Relaxed structures: UO3

In UO3, a fraction x of the U atoms was replaced by Re. Every composition used one cell of 16 atoms with 4 of these sites, and the atoms and the lattice relaxed.

UO3 (Pm-3m), relaxed in PBEsol (our DFT code):
{"group": "Pm-3m", "cell": {"a": 4.128}, "sites": [["O", "3d", 0, 0, 0.5], ["U", "1a", 0, 0, 0]]}

UO3 (Pm-3m), relaxed in GAM (VASP):
{"group": "Pm-3m", "cell": {"a": 4.16}, "sites": [["O", "3d", 0, 0, 0.5], ["U", "1a", 0, 0, 0]]}

U3ReO12 (Im-3m), spin-polarized, unstable to distortion according to a learned potential, relaxed in GAM (VASP):
{"group": "Im-3m", "cell": {"a": 8.179}, "sites": [["O", "12d", 0, 0.25, 0.5], ["O", "12e", 0, 0, 0.2298], ["Re", "2a", 0, 0, 0], ["U", "6b", 0, 0, 0.5]]}

U3ReO12 (Im-3m), spin-polarized, unstable to distortion according to a learned potential, relaxed in r2SCAN (VASP):
{"group": "Im-3m", "cell": {"a": 8.141}, "sites": [["O", "12d", 0, 0.25, 0.5], ["O", "12e", 0, 0, 0.2317], ["Re", "2a", 0, 0, 0], ["U", "6b", 0, 0, 0.5]]}

UReO6 (P4/mmm), relaxed in PBEsol (our DFT code):
{"group": "P4/mmm", "cell": {"a": 5.608, "c": 3.935}, "sites": [["O", "1b", 0, 0, 0.5], ["O", "1d", 0.5, 0.5, 0.5], ["O", "4j", 0.2367, 0.2367, 0], ["Re", "1a", 0, 0, 0], ["U", "1c", 0.5, 0.5, 0]]}

UReO6 (P4/mmm), relaxed in GAM (VASP):
{"group": "P4/mmm", "cell": {"a": 5.667, "c": 3.96}, "sites": [["O", "1b", 0, 0, 0.5], ["O", "1d", 0.5, 0.5, 0.5], ["O", "4j", 0.2329, 0.2329, 0], ["Re", "1a", 0, 0, 0], ["U", "1c", 0.5, 0.5, 0]]}

UReO6 (P4/mmm), relaxed in r2SCAN (VASP):
{"group": "P4/mmm", "cell": {"a": 5.627, "c": 3.948}, "sites": [["O", "1b", 0, 0, 0.5], ["O", "1d", 0.5, 0.5, 0.5], ["O", "4j", 0.2372, 0.2372, 0], ["Re", "1a", 0, 0, 0], ["U", "1c", 0.5, 0.5, 0]]}

URe3O12 (Im-3m), unstable to distortion according to a learned potential, relaxed in GAM (VASP):
{"group": "Im-3m", "cell": {"a": 7.745}, "sites": [["O", "12d", 0, 0.25, 0.5], ["O", "12e", 0, 0, 0.2622], ["Re", "6b", 0, 0, 0.5], ["U", "2a", 0, 0, 0]]}

URe3O12 (Im-3m), unstable to distortion according to a learned potential, relaxed in r2SCAN (VASP):
{"group": "Im-3m", "cell": {"a": 7.738}, "sites": [["O", "12d", 0, 0.25, 0.5], ["O", "12e", 0, 0, 0.2606], ["Re", "6b", 0, 0, 0.5], ["U", "2a", 0, 0, 0]]}

ReO3 (Pm-3m), relaxed in GAM (VASP):
{"group": "Pm-3m", "cell": {"a": 3.758}, "sites": [["O", "3d", 0, 0, 0.5], ["Re", "1a", 0, 0, 0]]}
